Trigonal Sc3In3BN7 from first principles

This crystal was modelled from Sc3In3GaN7 (R3m; itself made from ScN by substitution) by replacing Ga by B.

How was it computed?
Our DFT code relaxed the cell in r2SCAN, with our DFT code's soft PAW datasets, plane waves to 500 eV, Gaussian smearing of 0.02 eV. That geometry also served for the hybrid HSE06 (our DFT code). A copy was also relaxed with PBEsol (our DFT code).

Computing times, on virtual CPUs of a shared AMD EPYC server
Method | k-points | One run
r2SCAN (our DFT code) | 10×10×10 | 2.7 min on 1 CPU
PBEsol (our DFT code) | 10×10×10 | 1.9 min on 1 CPU
MGGAC (VASP) | 10×10×10 | not given
HSE06 (our DFT code) | 5×5×5 | 73 s on 2 CPUs
One run is the wall time to compute the 14-atom cell from scratch, at fixed geometry with those k-points, plus any analysis of its bands, orbitals and charges, which differs between methods.

A machine-learned potential finds that this structure, once disturbed, distorts and gains at least 326 meV per atom. A review of the runs doubts the band gap from HSE06 (our DFT code), as the step to a band edge, which was taken from another method's bands, may not hold here.

Where are the atoms?
The crystal is trigonal (R3m). Its primitive cell in extended XYZ format, in Å:
14
Lattice="-1.5795 -2.7358 0 3.1591 0 0 0 1.8239 17.9924" pbc="T T T"
N 1.58 0.912 16.406
N 1.58 -0.912 14.511
N 0 0 11.714
N 0 -1.824 8.959
N 1.58 -0.912 6.39
N 0 0 3.784
N 0 -1.824 1.215
Sc 0 0 7.695
Sc 0 -1.824 5.086
Sc 1.58 -0.912 2.477
B 0 0 15.454
In 1.58 -0.912 17.819
In 1.58 0.912 13.093
In 1.58 -0.912 10.34

What is known of its stability?
At 0 K, r2SCAN finds it unstable, with imaginary vibration at the zone centre (down to 627i cm⁻¹).

What does the calculation predict?
Property | r2SCAN | HSE06 | PBEsol
Band gap (eV) | 0.85 | 1.46 | 0.44
Formation energy (eV/atom) | −0.597 | n/a | −0.537
Volume per atom (Å³) | 11.11 | n/a | 10.95
Harmonic-mean electron mass (m_e) | 0.372 | n/a | 0.359

In r2SCAN the gap is indirect; the valence edge is mainly N p; the conduction edge is mainly Sc d.